Crystal record: YAuSTe (R-3m)

This crystal was modelled from YCuSTe (R-3m) by replacing Cu by Au.

Structure relaxed by HSE06 in our DFT code. Relaxed separately: r2SCAN (our DFT code), the machine-learned potential PET-OMAD-S and r2SCAN+D3(BJ) (our DFT code).

Computing times, on virtual CPUs of a shared AMD EPYC server
Method | k-points | One run
HSE06 (our DFT code) | 5×5×5 | 44 s on 4 CPUs
r2SCAN (our DFT code) | 7×7×7 | 64 s on 1 CPU
r2SCAN+D3(BJ) (our DFT code) | 7×7×7 | 37 s on 1 CPU
HSE12 (our DFT code) | 4×4×4 | 60 s on 2 CPUs
PET-OMAD-S | n/a | under 1 s on 1 CPU
One run is the wall time to compute the 8-atom cell from scratch, at fixed geometry with those k-points, plus any analysis of its bands, orbitals and charges, which differs between methods. Semilocal runs correct the energies, forces and stresses of HSE06 (our DFT code) and HSE12 (our DFT code) for a coarse k-mesh, and a single run's time leaves them out.

A machine-learned potential finds that this structure, once disturbed, distorts and gains at least 58 meV per atom. Spin-orbit coupling is left out of the properties listed below, though the crystal holds Te. The formation energy's elemental references include the S8 molecule.

{"space_group": "R-3m (No. 166, hexagonal axes)", "abc_angstrom": [4.491, 4.491, 34.835], "angles": [90, 90, 120], "sites": [["S", "6c", 0, 0, 0.1962], ["Au", "6c", 0, 0, 0.3116], ["Y", "6c", 0, 0, 0.1163], ["Te", "6c", 0, 0, 0.3921]]}

Y has 4 S at 2.69 to 2.78 and 3 Te at 3.28 Å.

Property | HSE06 | r2SCAN | PET-OMAD-S | r2SCAN+D3(BJ)
Band gap (eV) | 1.76 | 1.33 | n/a | 1.34
Formation energy (eV/atom) | −1.254 | −1.253 | −1.087 | −1.278
Volume per atom (Å³) | 25.35 | 25.52 | 24.60 | 25.03
Bulk modulus (GPa) | n/a | n/a | 66 | n/a
Harmonic-mean electron mass (m_e) | n/a | 0.516 | n/a | 0.509
Harmonic-mean hole mass (m_e) | n/a | 0.65 | n/a | 0.64

In HSE06 the gap is indirect. Local-orbital vdW-DF2 in the program SIESTA disagrees on the volume per atom, giving 28.21 Å³.

At 0 K, HSE06 finds it unstable, with imaginary vibration at the zone centre (down to 32i cm⁻¹).